Relaxed structures from a DFT study of F on N's site in BN (P63/mmc)

They can include metastable forms and reference structures, such as a clean host or a free molecule. Learned potentials proposed many of the starting structures, and made any amorphous part.

A periodic cell (B48FN47, charge +1, atomic moments summing to 0.6 μB), relaxed in r2SCAN+rVV10:
96
Lattice="3.7508 -6.4965 6.5286 -7.5016 0 6.5286 -5.001 -8.662 0" pbc="T T T"
B -5.004 -7.221 1.545
B -3.751 -9.388 1.593
N -6.253 -7.941 1.569
N -3.752 -7.943 1.572
B -2.502 -7.219 1.603
N -5.004 -5.775 1.567
N -2.503 -5.775 1.615
B -3.752 -5.053 1.588
B -1.251 -5.053 1.642
N -3.751 -3.611 1.619
N -1.252 -3.61 1.638
B -2.501 -2.886 1.626
B -0.002 -2.888 1.627
N -2.502 -1.443 1.629
N -0.001 -1.445 1.61
B -1.252 -0.723 1.602
F -4.774 -7.09 4.181
B -3.627 -7.972 4.705
B -4.972 -5.656 4.702
N -3.774 -9.356 4.821
N -2.475 -7.204 4.837
B -2.469 -5.756 4.842
N -6.246 -5.091 4.811
N -3.73 -5.041 4.834
B -3.757 -12.263 4.888
N -5.008 -11.531 4.904
N -2.51 -11.538 4.887
B -2.497 -10.103 4.872
N -1.253 -9.377 4.891
B -1.216 -7.941 4.899
N 0.015 -7.216 4.915
B -7.519 -5.8 4.945
B 0.011 -5.772 4.898
N -1.24 -5.042 4.89
N 1.249 -5.045 4.888
B -6.255 -3.614 4.868
B -3.748 -3.585 4.896
B -1.251 -3.598 4.909
N -5.007 -2.896 4.888
N -2.503 -2.882 4.921
B -5.02 -1.447 4.905
B -7.531 -10.11 4.988
B -5.027 -10.096 4.952
N -8.774 -9.39 4.97
B -8.786 -7.95 4.981
N -6.275 -9.394 5.115
N -7.531 -7.229 5.112
B -6.389 -8.012 5.412
B -3.752 -13.716 8.129
N -3.752 -12.272 8.14
B -2.504 -11.548 8.118
N -2.503 -10.105 8.146
N -6.252 -12.272 8.17
B -7.504 -11.553 8.18
B -5.002 -11.551 8.164
N -10.003 -10.108 8.155
N -7.505 -10.109 8.202
N -5.004 -10.107 8.196
B -8.753 -9.385 8.188
B -6.255 -9.388 8.23
B -3.754 -9.385 8.178
B -1.25 -9.385 8.155
N -8.756 -7.941 8.187
N -6.256 -7.944 8.244
N -3.753 -7.942 8.174
N -1.253 -7.942 8.158
B -7.505 -7.22 8.226
B -5.003 -7.22 8.194
B -2.502 -7.219 8.164
B -0.002 -7.219 8.159
N -7.505 -5.778 8.197
N -5.004 -5.777 8.176
N -2.502 -5.776 8.155
N -0.001 -5.776 8.154
B -6.254 -5.056 8.185
B -3.753 -5.055 8.167
B -1.251 -5.053 8.163
N -6.254 -3.612 8.165
N -3.755 -3.611 8.162
B -5.004 -2.89 8.163
B -7.515 -14.438 11.414
N -8.759 -13.71 11.411
N -6.266 -13.718 11.43
B -8.756 -12.266 11.416
B -6.256 -12.276 11.43
N -7.503 -11.551 11.422
N -4.998 -11.559 11.427
B -7.501 -10.111 11.425
B -5.003 -10.114 11.414
N -6.252 -9.391 11.426
N -3.749 -9.399 11.419
B -6.239 -7.946 11.43
B -3.755 -7.947 11.422
N -4.999 -7.218 11.424
N -2.512 -7.221 11.418
B -5.003 -5.772 11.418

A periodic cell (B48FN47, charge +2), relaxed in HSE06:
96
Lattice="3.7508 -6.4965 6.5286 -7.5016 0 6.5286 -5.001 -8.662 0" pbc="T T T"
B -1.25 -5.051 1.633
N -3.751 -3.609 1.647
N -1.25 -3.609 1.64
B -2.5 -2.887 1.641
B 0 -2.888 1.639
B -3.75 -9.387 1.656
N -6.251 -7.94 1.695
N -3.751 -7.94 1.69
B -5.001 -7.219 1.668
B -2.499 -7.217 1.651
N -5.001 -5.775 1.69
N -2.501 -5.775 1.655
B -3.749 -5.051 1.653
N -2.5 -1.444 1.653
N 0 -1.444 1.663
B -1.25 -0.725 1.66
B -3.741 -12.278 4.895
N -2.495 -11.555 4.898
N -4.998 -11.55 4.893
B -7.529 -10.122 4.892
B -4.996 -10.134 4.892
B -2.466 -10.133 4.896
N -8.755 -9.382 4.894
N -6.248 -9.399 4.891
N -3.748 -9.399 4.894
N -1.241 -9.386 4.896
B -6.435 -8.045 4.891
B -3.574 -8.04 4.893
B -1.207 -7.953 4.894
B -8.793 -7.946 4.895
N -7.514 -7.207 4.894
F -4.987 -7.223 4.89
N -2.483 -7.209 4.893
N 0.011 -7.216 4.892
B -7.529 -5.756 4.894
B -2.472 -5.761 4.892
B 0.013 -5.775 4.893
B -5.001 -5.556 4.89
N -1.246 -5.05 4.892
N 1.252 -5.051 4.894
N -6.266 -5.041 4.892
N -3.734 -5.043 4.891
B -6.265 -3.565 4.892
B -3.748 -3.572 4.891
B -1.245 -3.609 4.892
N -5.002 -2.881 4.891
N -2.497 -2.886 4.891
B -5.014 -1.433 4.893
N -7.502 -10.106 8.143
N -5.001 -10.106 8.134
B -6.252 -9.386 8.136
B -3.751 -9.386 8.139
N -6.251 -7.94 8.101
N -3.751 -7.94 8.101
B -7.503 -7.217 8.14
B -5.001 -7.218 8.124
B -2.498 -7.217 8.137
N -7.502 -5.775 8.137
N -5.001 -5.775 8.101
N -2.501 -5.775 8.132
B -6.253 -5.051 8.139
B -3.748 -5.051 8.136
N -3.751 -3.61 8.142
B -3.753 -13.715 8.184
N -6.251 -12.272 8.153
N -3.751 -12.271 8.183
B -5.003 -11.55 8.158
B -7.501 -11.55 8.151
B -2.502 -11.548 8.179
N -10.002 -10.106 8.171
N -2.501 -10.106 8.159
B -8.752 -9.385 8.159
B -1.249 -9.383 8.16
N -8.752 -7.94 8.159
N -1.25 -7.94 8.151
B 0.001 -7.218 8.166
N 0 -5.775 8.173
B -1.249 -5.052 8.156
N -6.251 -3.61 8.151
B -5 -2.888 8.156
B -7.513 -14.435 11.425
N -8.754 -13.714 11.428
N -6.259 -13.713 11.428
B -8.743 -12.277 11.427
B -6.258 -12.271 11.427
N -7.498 -11.55 11.428
N -5.002 -11.547 11.425
B -7.488 -10.111 11.425
B -5.003 -10.097 11.423
N -6.246 -9.382 11.421
N -3.755 -9.373 11.42
B -6.24 -7.941 11.421
B -3.754 -7.927 11.421
N -5 -7.214 11.419
N -2.502 -7.214 11.422
B -5 -5.774 11.423

A periodic cell (B48FN47, charge +1, net moment 1 μB), relaxed in HSE06:
96
Lattice="3.7508 -6.4965 6.5286 -7.5016 0 6.5286 -5.001 -8.662 0" pbc="T T T"
B -3.748 -9.386 1.604
N -6.25 -7.942 1.585
N -3.749 -7.942 1.584
B -4.997 -7.221 1.564
B -2.498 -7.22 1.603
N -4.999 -5.775 1.59
N -2.498 -5.777 1.611
B -3.746 -5.053 1.604
B -1.247 -5.054 1.622
N -3.748 -3.611 1.634
N -1.247 -3.611 1.626
B -2.497 -2.89 1.628
B 0.004 -2.889 1.622
N -2.498 -1.446 1.626
N 0.002 -1.445 1.611
B -1.248 -0.725 1.598
F -5.24 -7.076 4.229
B -6.376 -7.969 4.728
B -5.036 -5.649 4.732
N -6.229 -9.358 4.83
N -3.76 -5.08 4.835
B -3.745 -12.271 4.899
N -2.489 -11.561 4.901
N -4.999 -11.541 4.893
B -7.503 -10.105 4.878
B -4.974 -10.105 4.941
N -8.746 -9.383 4.894
B -8.784 -7.945 4.899
N -7.53 -7.206 4.852
N 0.018 -7.218 4.904
B -7.531 -5.755 4.853
B -2.486 -5.794 4.945
B 0.006 -5.776 4.901
N -1.253 -5.055 4.896
N -6.274 -5.029 4.857
N 1.249 -5.049 4.891
B -6.261 -3.575 4.906
B -3.749 -3.604 4.881
B -1.246 -3.61 4.88
N -4.996 -2.889 4.899
N -2.498 -2.885 4.891
B -5 -1.442 4.902
B -2.468 -10.131 4.968
N -1.232 -9.392 4.955
B -1.21 -7.952 4.97
N -3.719 -9.408 5.086
N -2.461 -7.228 5.089
B -3.593 -8.029 5.376
B -3.751 -13.717 8.128
N -3.748 -12.273 8.148
B -2.499 -11.55 8.141
N -6.25 -12.272 8.171
B -7.5 -11.55 8.173
B -5 -11.551 8.169
N -10 -10.107 8.156
N -7.499 -10.107 8.167
N -5 -10.108 8.188
N -2.497 -10.108 8.187
B -8.75 -9.385 8.16
B -6.249 -9.384 8.18
B -3.749 -9.388 8.205
B -1.246 -9.385 8.182
N -8.75 -7.941 8.151
N -6.249 -7.941 8.166
N -3.745 -7.944 8.221
N -1.246 -7.942 8.198
B -7.499 -7.22 8.16
B -4.997 -7.22 8.178
B -2.495 -7.219 8.211
B 0.004 -7.22 8.167
N -7.499 -5.776 8.15
N -4.998 -5.777 8.168
N -2.498 -5.776 8.193
N 0.002 -5.777 8.159
B -6.248 -5.055 8.162
B -3.748 -5.055 8.183
B -1.248 -5.053 8.175
N -6.249 -3.611 8.156
N -3.749 -3.611 8.168
B -4.999 -2.888 8.163
B -7.507 -14.439 11.429
N -8.751 -13.72 11.418
N -6.258 -13.714 11.435
B -8.743 -12.281 11.42
B -6.259 -12.272 11.425
N -7.497 -11.552 11.425
N -5.008 -11.542 11.418
B -7.487 -10.111 11.44
B -5.002 -10.095 11.429
N -6.244 -9.381 11.429
N -3.752 -9.373 11.442
B -6.236 -7.938 11.425
B -3.748 -7.93 11.432
N -4.992 -7.213 11.422
N -2.493 -7.219 11.434
B -5.002 -5.772 11.418

A periodic cell (B48FN47), relaxed in HSE06:
96
Lattice="3.7508 -6.4965 6.5286 -7.5016 0 6.5286 -5.001 -8.662 0" pbc="T T T"
B -3.755 -9.411 1.573
N -6.26 -7.967 1.554
N -3.756 -7.967 1.56
B -5.008 -7.244 1.564
B -2.503 -7.245 1.59
N -5.008 -5.801 1.571
N -2.505 -5.801 1.59
B -3.757 -5.08 1.578
B -1.254 -5.08 1.635
N -3.759 -3.636 1.582
N -1.256 -3.636 1.603
B -2.508 -2.914 1.577
B -0.004 -2.916 1.618
N -2.508 -1.47 1.562
N -0.005 -1.472 1.567
B -1.256 -0.749 1.554
B -6.058 -7.984 4.579
B -3.941 -8.005 4.592
B -5.008 -10.168 4.741
N -6.223 -9.401 4.689
N -3.781 -9.424 4.713
N -7.351 -7.209 4.696
N -2.653 -7.235 4.716
N -5.013 -11.593 4.841
B -7.486 -10.089 4.759
B -2.518 -10.121 4.81
N -1.283 -9.384 4.824
N -8.719 -9.349 4.788
B -8.656 -7.908 4.774
B -1.349 -7.94 4.8
B -7.455 -5.758 4.808
B -2.558 -5.785 4.816
N -1.289 -5.077 4.844
B -3.75 -3.557 4.81
B -1.273 -3.632 4.832
B -6.256 -3.538 4.833
N -2.496 -2.867 4.791
N -4.996 -2.831 4.833
B -4.986 -1.393 4.835
B -3.755 -12.295 4.886
N -2.506 -11.562 4.88
N -0.065 -7.231 4.868
B -0.032 -5.791 4.876
N 1.232 -5.069 4.917
N -6.251 -4.972 4.885
N -3.76 -4.992 4.876
B -5.008 -5.561 5.226
F -5.013 -6.527 6.158
B -3.76 -13.74 8.1
N -3.759 -12.296 8.111
B -5.009 -11.574 8.142
B -2.507 -11.575 8.116
N -10.007 -10.133 8.133
N -2.509 -10.13 8.148
B -8.757 -9.409 8.147
B -1.258 -9.409 8.137
B -0.009 -7.245 8.117
N -0.01 -5.801 8.117
N -6.259 -12.298 8.155
B -7.508 -11.574 8.18
N -7.508 -10.13 8.161
N -5.008 -10.13 8.182
B -6.256 -9.407 8.216
B -3.758 -9.405 8.213
N -8.754 -7.965 8.151
N -1.261 -7.965 8.155
B -7.503 -7.244 8.245
B -2.511 -7.244 8.249
B -1.261 -5.08 8.171
N -6.257 -3.636 8.232
N -3.757 -3.634 8.242
B -5.007 -2.913 8.207
N -6.257 -7.967 8.312
N -3.759 -7.965 8.314
N -7.506 -5.799 8.253
N -2.511 -5.8 8.259
B -5.008 -7.238 8.394
B -6.254 -5.079 8.351
B -3.76 -5.077 8.356
N -5.007 -5.789 8.513
B -7.468 -14.41 11.414
N -8.738 -13.708 11.448
N -6.191 -13.699 11.372
B -8.746 -12.269 11.425
B -6.227 -12.257 11.377
N -7.493 -11.543 11.402
N -4.972 -11.539 11.362
B -7.517 -10.098 11.392
B -4.998 -10.089 11.39
N -6.264 -9.379 11.411
N -3.759 -9.342 11.379
B -6.288 -7.935 11.423
B -3.76 -7.904 11.414
N -5.024 -7.208 11.449
N -2.493 -7.186 11.407
B -5.004 -5.769 11.447

A periodic cell (B48FN47, charge -1, net moment 1 μB), relaxed in HSE06:
96
Lattice="3.7508 -6.4965 6.5286 -7.5016 0 6.5286 -5.001 -8.662 0" pbc="T T T"
N -6.254 -7.953 1.543
B -3.748 -9.393 1.587
N -3.747 -7.951 1.553
B -5.001 -7.231 1.578
B -2.498 -7.231 1.596
N -5.001 -5.785 1.561
N -2.496 -5.786 1.592
B -3.75 -5.066 1.577
B -1.244 -5.066 1.646
N -3.752 -3.62 1.571
N -1.248 -3.621 1.609
B -2.501 -2.899 1.579
B 0.003 -2.9 1.633
N -2.502 -1.455 1.565
N 0.003 -1.457 1.573
B -1.249 -0.733 1.564
B -5.002 -10.209 4.749
N -3.79 -9.461 4.742
N -6.199 -9.435 4.706
B -5.941 -7.989 4.74
N -6.255 -4.976 4.71
N -3.747 -5.002 4.706
B -6.254 -3.55 4.73
B -3.735 -3.572 4.705
N -2.481 -2.888 4.747
N -4.988 -2.843 4.747
N -5.007 -11.64 4.83
B -7.454 -10.102 4.75
B -2.538 -10.14 4.831
N -8.7 -9.363 4.809
B -4.043 -8.013 4.757
B -8.618 -7.917 4.84
N -2.676 -7.253 4.827
N -7.319 -7.218 4.809
B -7.445 -5.778 4.797
B -2.561 -5.815 4.803
N -1.287 -5.107 4.848
B -1.265 -3.665 4.809
B -4.966 -1.406 4.818
B -3.753 -12.329 4.895
N -2.508 -11.59 4.891
N -1.291 -9.405 4.868
B -1.378 -7.956 4.869
N -0.073 -7.254 4.911
B -0.033 -5.815 4.907
N 1.238 -5.103 4.944
B -5.005 -5.541 5.093
F -5.014 -6.231 6.233
B -3.751 -13.727 8.1
N -3.753 -12.282 8.105
B -5.001 -11.558 8.14
B -2.501 -11.56 8.107
N -10 -10.12 8.144
N -2.502 -10.114 8.125
B -1.252 -9.392 8.121
N -1.255 -7.949 8.15
B -0.003 -7.229 8.12
N -0.005 -5.786 8.126
N -6.252 -12.283 8.165
B -7.501 -11.561 8.192
N -7.501 -10.116 8.169
N -5.001 -10.114 8.175
B -8.75 -9.394 8.158
B -6.25 -9.39 8.212
B -3.752 -9.389 8.193
N -8.747 -7.951 8.165
B -2.506 -7.228 8.249
B -1.255 -5.065 8.185
B -4.999 -2.899 8.228
N -6.25 -7.95 8.321
N -3.753 -7.949 8.31
B -7.497 -7.23 8.258
N -7.497 -5.785 8.277
N -2.505 -5.784 8.28
N -6.249 -3.622 8.251
N -3.75 -3.622 8.264
B -5.001 -7.222 8.414
B -6.245 -5.065 8.385
B -3.757 -5.065 8.391
N -5.001 -5.778 8.582
N -3.76 -9.354 11.345
B -7.451 -14.427 11.445
N -6.174 -13.712 11.416
B -8.748 -12.289 11.449
B -6.222 -12.271 11.411
N -7.494 -11.562 11.428
N -4.971 -11.554 11.37
B -7.527 -10.114 11.42
B -4.999 -10.107 11.381
N -6.267 -9.397 11.425
B -6.295 -7.955 11.448
B -3.754 -7.92 11.415
N -2.483 -7.204 11.416
N -8.728 -13.731 11.475
N -5.023 -7.23 11.471
B -4.996 -5.793 11.473

A periodic cell (B48FN47, charge -2), relaxed in HSE06:
96
Lattice="3.7508 -6.4965 6.5286 -7.5016 0 6.5286 -5.001 -8.662 0" pbc="T T T"
B -3.748 -9.394 1.614
N -6.256 -7.956 1.584
N -3.747 -7.954 1.598
B -5.002 -7.231 1.642
B -2.499 -7.234 1.618
N -5.001 -5.785 1.559
N -2.496 -5.789 1.591
B -3.752 -5.068 1.579
B -1.245 -5.07 1.639
N -3.751 -3.621 1.552
N -1.248 -3.625 1.598
B -2.5 -2.901 1.572
B 0.003 -2.902 1.626
N -2.504 -1.457 1.569
N 0.003 -1.46 1.581
B -1.25 -0.734 1.594
N -6.271 -5.003 4.556
N -3.734 -5.027 4.55
B -3.733 -3.604 4.634
B -5 -10.193 4.685
B -7.441 -10.096 4.726
N -6.196 -9.422 4.659
N -3.791 -9.443 4.708
B -6.251 -3.587 4.67
N -4.987 -2.862 4.699
N -2.481 -2.891 4.705
N -5.002 -11.633 4.764
B -2.551 -10.123 4.817
N -8.7 -9.368 4.842
B -7.45 -5.779 4.806
B -2.56 -5.81 4.801
B -5.007 -5.697 4.849
N -1.277 -5.099 4.848
B -1.261 -3.659 4.766
B -4.96 -1.424 4.822
B -3.753 -12.322 4.86
N -2.509 -11.584 4.863
N -1.295 -9.396 4.909
B -5.887 -7.958 4.928
B -8.609 -7.916 4.924
B -0.031 -5.808 4.927
N 1.244 -5.098 4.945
B -4.096 -7.981 4.956
B -1.39 -7.942 4.952
N -7.325 -7.211 4.96
N -2.674 -7.239 4.974
N -0.071 -7.247 4.956
F -5.017 -6.039 6.19
B -3.75 -13.728 8.118
N -3.753 -12.283 8.098
B -5 -11.559 8.128
B -2.499 -11.561 8.101
N -9.999 -10.122 8.144
N -2.505 -10.113 8.094
B -1.253 -9.396 8.102
N -1.255 -7.953 8.144
B -0.004 -7.232 8.125
N -0.004 -5.789 8.136
N -6.253 -12.284 8.157
B -7.502 -11.562 8.18
N -7.499 -10.118 8.16
N -5.001 -10.116 8.156
B -8.749 -9.397 8.16
B -6.247 -9.388 8.195
B -3.754 -9.387 8.167
N -8.748 -7.955 8.179
B -2.506 -7.23 8.235
B -1.255 -5.067 8.183
N -6.248 -3.625 8.231
N -3.75 -3.625 8.247
B -4.999 -2.902 8.212
N -6.251 -7.952 8.321
N -3.751 -7.95 8.303
B -7.496 -7.232 8.255
N -7.496 -5.787 8.271
N -2.504 -5.785 8.274
B -5 -7.224 8.381
B -6.242 -5.069 8.358
B -3.759 -5.07 8.366
N -5.001 -5.782 8.562
N -3.756 -9.367 11.342
B -6.227 -12.27 11.447
N -7.499 -11.557 11.444
N -4.983 -11.55 11.394
B -7.535 -10.106 11.446
B -5.003 -10.108 11.389
N -6.271 -9.392 11.445
B -3.748 -7.933 11.428
N -2.479 -7.211 11.435
B -7.45 -14.431 11.47
N -8.729 -13.731 11.485
N -6.178 -13.714 11.464
B -8.751 -12.285 11.451
B -6.296 -7.95 11.473
N -5.018 -7.234 11.49
B -4.995 -5.794 11.483

A periodic cell (B48FN47, charge +2), relaxed in DD-RSH-CAM:
96
Lattice="3.7508 -6.4965 6.5286 -7.5016 0 6.5286 -5.001 -8.662 0" pbc="T T T"
B -2.499 -7.217 1.649
B -1.25 -5.051 1.633
N -3.751 -3.609 1.648
N -1.25 -3.609 1.64
B -2.5 -2.887 1.641
B 0 -2.888 1.639
B -3.75 -9.387 1.654
N -6.251 -7.94 1.693
N -3.751 -7.94 1.688
B -5.001 -7.219 1.663
N -5.001 -5.775 1.688
N -2.501 -5.775 1.655
B -3.749 -5.051 1.652
N -2.5 -1.444 1.653
N 0 -1.444 1.663
B -1.25 -0.725 1.658
B -3.742 -12.278 4.894
N -2.494 -11.556 4.898
N -4.999 -11.548 4.893
B -7.53 -10.122 4.892
B -4.996 -10.132 4.892
B -2.465 -10.134 4.895
N -8.756 -9.382 4.894
N -6.249 -9.398 4.891
N -3.746 -9.398 4.894
N -1.24 -9.387 4.895
B -6.436 -8.045 4.891
B -3.573 -8.04 4.892
B -1.206 -7.954 4.894
B -8.794 -7.947 4.895
N -7.514 -7.209 4.894
F -4.986 -7.223 4.891
N -2.483 -7.21 4.893
N 0.011 -7.216 4.892
B -7.527 -5.758 4.894
B -2.473 -5.762 4.892
B 0.012 -5.775 4.893
B -5 -5.555 4.89
N -1.248 -5.051 4.892
N -6.264 -5.041 4.892
N -3.735 -5.042 4.891
N 1.25 -5.05 4.894
B -6.265 -3.564 4.892
B -3.748 -3.571 4.891
B -1.245 -3.609 4.892
N -5.002 -2.88 4.891
N -2.497 -2.886 4.891
B -5.015 -1.433 4.893
N -7.502 -10.106 8.143
N -5.001 -10.106 8.135
B -6.252 -9.387 8.138
B -3.751 -9.386 8.141
N -6.251 -7.94 8.104
N -3.751 -7.94 8.103
B -7.503 -7.217 8.142
B -5.001 -7.218 8.129
B -2.498 -7.217 8.139
N -7.502 -5.775 8.138
N -5.001 -5.775 8.103
N -2.501 -5.775 8.132
B -6.253 -5.051 8.14
B -3.748 -5.051 8.137
N -3.751 -3.61 8.142
B -3.753 -13.715 8.182
N -6.251 -12.272 8.153
N -3.751 -12.271 8.182
B -5.003 -11.55 8.158
B -7.501 -11.55 8.151
B -2.502 -11.548 8.177
N -10.002 -10.106 8.17
N -2.501 -10.106 8.16
B -8.752 -9.385 8.159
B -1.249 -9.383 8.161
N -8.752 -7.94 8.159
N -1.25 -7.94 8.151
B 0.001 -7.218 8.166
N 0 -5.775 8.173
B -1.249 -5.052 8.155
N -6.251 -3.61 8.151
B -5.001 -2.888 8.157
B -7.514 -14.435 11.424
N -8.754 -13.714 11.427
N -6.26 -13.713 11.427
B -8.743 -12.277 11.426
B -6.257 -12.271 11.426
N -7.497 -11.55 11.428
N -4.999 -11.548 11.425
B -7.486 -10.112 11.425
B -5.002 -10.098 11.423
N -6.245 -9.383 11.422
N -3.755 -9.373 11.42
B -6.24 -7.941 11.422
B -3.755 -7.927 11.422
N -5 -7.213 11.42
N -2.502 -7.213 11.422
B -5.001 -5.773 11.423

A periodic cell (B48FN47, charge +1, net moment 1 μB), relaxed in DD-RSH-CAM:
96
Lattice="3.7508 -6.4965 6.5286 -7.5016 0 6.5286 -5.001 -8.662 0" pbc="T T T"
B -3.748 -9.385 1.615
N -6.25 -7.942 1.61
N -3.749 -7.941 1.6
B -4.997 -7.221 1.584
B -2.498 -7.22 1.615
N -4.999 -5.776 1.613
N -2.498 -5.776 1.619
B -3.746 -5.053 1.614
B -1.246 -5.055 1.624
N -3.747 -3.611 1.635
N -1.248 -3.612 1.627
B -2.497 -2.889 1.628
B 0.003 -2.89 1.625
N -2.497 -1.445 1.629
N 0.003 -1.446 1.619
B -1.246 -0.726 1.61
F -5.257 -7.067 4.287
B -6.382 -7.963 4.729
B -5.044 -5.646 4.731
N -6.228 -9.352 4.832
N -7.536 -7.204 4.85
N -3.763 -5.084 4.834
B -3.743 -12.274 4.9
N -2.489 -11.56 4.899
N -4.996 -11.539 4.895
B -7.502 -10.105 4.878
B -4.969 -10.103 4.934
B -2.464 -10.131 4.947
N -8.746 -9.381 4.892
N -1.226 -9.394 4.939
B -1.207 -7.953 4.949
B -8.788 -7.943 4.898
N 0.019 -7.218 4.901
B -7.535 -5.752 4.854
B -2.484 -5.8 4.936
B 0.007 -5.776 4.902
N -1.255 -5.056 4.896
N 1.252 -5.052 4.896
N -6.277 -5.025 4.852
B -6.264 -3.573 4.901
B -3.751 -3.606 4.879
B -1.243 -3.61 4.883
N -4.998 -2.888 4.893
N -2.498 -2.887 4.889
B -4.999 -1.441 4.899
N -3.712 -9.409 5.056
N -2.458 -7.236 5.058
B -3.582 -8.036 5.361
B -3.75 -13.716 8.14
B -2.499 -11.55 8.149
N -6.249 -12.273 8.169
N -3.749 -12.272 8.156
B -7.499 -11.551 8.169
B -5.001 -11.549 8.167
N -10.001 -10.107 8.155
N -7.5 -10.107 8.163
N -4.999 -10.106 8.181
N -2.497 -10.108 8.181
B -8.75 -9.385 8.16
B -6.25 -9.385 8.174
B -3.747 -9.387 8.2
B -1.246 -9.386 8.177
N -8.75 -7.942 8.152
N -6.248 -7.942 8.163
N -3.744 -7.944 8.219
N -1.246 -7.943 8.189
B -7.498 -7.221 8.161
B -4.996 -7.221 8.181
B -2.495 -7.219 8.205
B 0.003 -7.22 8.166
N -7.498 -5.777 8.151
N -4.998 -5.778 8.165
N -2.498 -5.776 8.185
N 0.003 -5.776 8.161
B -6.248 -5.054 8.162
B -3.748 -5.055 8.176
B -1.249 -5.054 8.171
N -6.249 -3.611 8.155
N -3.748 -3.611 8.164
B -4.998 -2.889 8.161
B -7.509 -14.441 11.43
N -8.749 -13.717 11.423
N -6.262 -13.715 11.434
B -8.745 -12.28 11.422
B -6.259 -12.272 11.426
N -7.497 -11.554 11.427
N -5.009 -11.541 11.418
B -7.485 -10.113 11.436
B -5.002 -10.094 11.428
N -6.242 -9.381 11.428
N -3.752 -9.37 11.438
B -6.237 -7.938 11.426
B -3.75 -7.927 11.433
N -4.995 -7.213 11.426
N -2.493 -7.22 11.434
B -4.998 -5.773 11.423

A periodic cell (B48FN47), relaxed in DD-RSH-CAM:
96
Lattice="3.7508 -6.4965 6.5286 -7.5016 0 6.5286 -5.001 -8.662 0" pbc="T T T"
B -3.756 -9.412 1.586
N -6.259 -7.968 1.564
N -3.756 -7.969 1.572
B -5.007 -7.245 1.573
B -2.505 -7.244 1.599
N -5.008 -5.802 1.577
N -2.505 -5.8 1.6
B -3.758 -5.08 1.588
B -1.251 -5.082 1.638
N -3.759 -3.636 1.589
N -1.255 -3.638 1.61
B -2.506 -2.916 1.586
B -0.004 -2.916 1.624
N -2.51 -1.472 1.573
N -0.007 -1.472 1.579
B -1.258 -0.75 1.567
B -6.069 -7.994 4.591
B -3.93 -8.01 4.6
B -5.006 -10.166 4.749
N -6.226 -9.407 4.704
N -3.776 -9.425 4.722
N -7.354 -7.21 4.715
N -2.647 -7.24 4.732
N -5.013 -11.591 4.835
B -7.489 -10.092 4.769
B -2.517 -10.125 4.814
N -1.282 -9.387 4.828
N -8.721 -9.349 4.794
B -8.66 -7.909 4.784
B -1.342 -7.943 4.807
B -7.452 -5.757 4.813
B -2.561 -5.787 4.817
N -1.293 -5.079 4.841
B -3.75 -3.555 4.804
B -1.27 -3.633 4.827
B -6.258 -3.537 4.823
N -2.495 -2.869 4.791
N -4.997 -2.831 4.824
B -4.988 -1.394 4.831
B -3.757 -12.297 4.873
N -2.508 -11.565 4.872
N -0.063 -7.227 4.863
B -0.032 -5.787 4.868
N 1.235 -5.071 4.901
N -6.249 -4.969 4.872
N -3.76 -4.987 4.864
B -5.007 -5.546 5.228
F -5.016 -6.496 6.145
B -3.759 -13.742 8.109
N -3.758 -12.298 8.121
B -5.008 -11.574 8.149
B -2.507 -11.575 8.124
N -10.006 -10.131 8.145
B -1.259 -9.409 8.141
B -0.009 -7.244 8.126
N -0.01 -5.8 8.127
N -6.259 -12.296 8.164
B -7.51 -11.576 8.186
N -7.505 -10.131 8.171
N -5.009 -10.13 8.184
N -2.51 -10.131 8.15
B -8.755 -9.409 8.158
B -6.256 -9.403 8.212
B -3.759 -9.406 8.205
N -8.757 -7.966 8.162
N -1.26 -7.965 8.159
B -7.505 -7.245 8.236
B -2.511 -7.244 8.236
N -7.503 -5.801 8.247
B -1.261 -5.079 8.176
N -6.256 -3.635 8.229
N -3.758 -3.637 8.241
B -5.006 -2.912 8.209
N -6.256 -7.963 8.295
N -3.759 -7.965 8.293
N -2.511 -5.8 8.252
B -6.252 -5.078 8.335
B -3.762 -5.08 8.342
B -5.007 -7.237 8.373
N -5.008 -5.791 8.493
B -7.468 -14.409 11.405
N -8.738 -13.709 11.434
N -6.192 -13.696 11.372
B -8.747 -12.27 11.415
B -6.227 -12.255 11.378
N -7.495 -11.543 11.4
N -4.971 -11.541 11.363
B -7.515 -10.098 11.39
B -4.999 -10.09 11.386
N -6.263 -9.377 11.404
N -3.761 -9.341 11.37
B -6.289 -7.933 11.412
B -3.76 -7.905 11.403
N -5.024 -7.209 11.434
N -2.494 -7.185 11.397
B -5.002 -5.771 11.433
